Relaxed structures: InN

The outermost plane of In on both faces of a (110) film of InN was replaced by Al, Sc or Ga. The film has 12 atoms in its cell. They relaxed, at the in-plane lattice that an earlier step gave it.

A (110) film of InN, about 11 Å thick, with Sc for the outermost In, relaxed in PBEsol (Quantum ESPRESSO):
12
Lattice="4.978 0 0 0 3.52 0 0 0 21.9024" pbc="T T F"
N 3.547 0 6.699
Sc 2.585 1.76 6.681
In 0.014 0 8.279
N 1.273 1.76 8.262
N 3.763 0 10.079
In 2.508 1.76 10.064
In 0.019 0 11.839
N 1.274 1.76 11.824
N 3.762 0 13.641
In 2.503 1.76 13.623
Sc 0.096 0 15.222
N 1.058 1.76 15.203
